Relaxed structures: ZnTe

Hydrostatic pressure was applied to ZnTe. The atoms and the lattice relaxed at each pressure.

ZnTe (P63mc), at 1.5 GPa, relaxed in LDA (GPAW):
{"group": "P6_3mc", "cell": {"a": 4.175, "c": 6.885}, "sites": [["Te", "2b", "1/3", "2/3", 0.374], ["Zn", "2b", "1/3", "2/3", 0.001]]}

ZnTe (P63mc), at 3 GPa, relaxed in LDA (GPAW):
{"group": "P6_3mc", "cell": {"a": 4.142, "c": 6.838}, "sites": [["Te", "2b", "1/3", "2/3", 0.3739], ["Zn", "2b", "1/3", "2/3", 0.0011]]}

ZnTe (P63mc), at 4.5 GPa, relaxed in PBEsol (VASP):
{"group": "P6_3mc", "cell": {"a": 4.17, "c": 6.884}, "sites": [["Te", "2b", "1/3", "2/3", 0.3738], ["Zn", "2b", "1/3", "2/3", 0.0012]]}

ZnTe (P63mc), at 4.5 GPa, relaxed in LDA (GPAW):
{"group": "P6_3mc", "cell": {"a": 4.113, "c": 6.795}, "sites": [["Te", "2b", "1/3", "2/3", 0.3737], ["Zn", "2b", "1/3", "2/3", 0.0013]]}
